Relaxed structures: CdSnP2

Films of CdSnP2 with (11-20) faces were cut to different thicknesses. Each has the bulk's composition, and bare surfaces. The in-plane lattice was held at the bulk's, and all atoms relaxed.

The (11-20) surface of CdSnP2 (P3m1), 4.2 Å film, relaxed in PBEsol (VASP):
8
Lattice="6.7949 0 0 0 7.1894 0 0 0 15.0754" pbc="T T F"
P 0.936 3.705 6.082
P 4.4 5.942 6.567
Sn 3.135 3.873 7.065
Cd 0.022 5.652 7.38
Cd 0.022 2.058 7.696
Sn 3.135 0.278 8.01
P 4.4 2.347 8.508
P 0.936 0.11 8.994
